Relaxed structures: MgHg3O4

In MgHg3O4, every O atom was replaced by S, Se or Te. Each began in the structure of MgHg3O4, and the atoms and the lattice relaxed within its symmetry.

MgHg3Te4 (Pm), relaxed in PBEsol (VASP):
{"group": "Pm", "cell": {"a": 7.525, "b": 4.6, "c": 7.933, "beta": 90.0}, "sites": [["Hg", "1a", 0.0033, 0, 0.1659], ["Hg", "1a", 0.504, 0, 0.8327], ["Hg", "1b", 0.5035, 0.5, 0.3343], ["Mg", "1b", 0.0008, 0.5, 0.668], ["Te", "1a", 0.3784, 0, 0.1668], ["Te", "1a", 0.8793, 0, 0.8298], ["Te", "1b", 0.3735, 0.5, 0.6676], ["Te", "1b", 0.8784, 0.5, 0.3349]]}
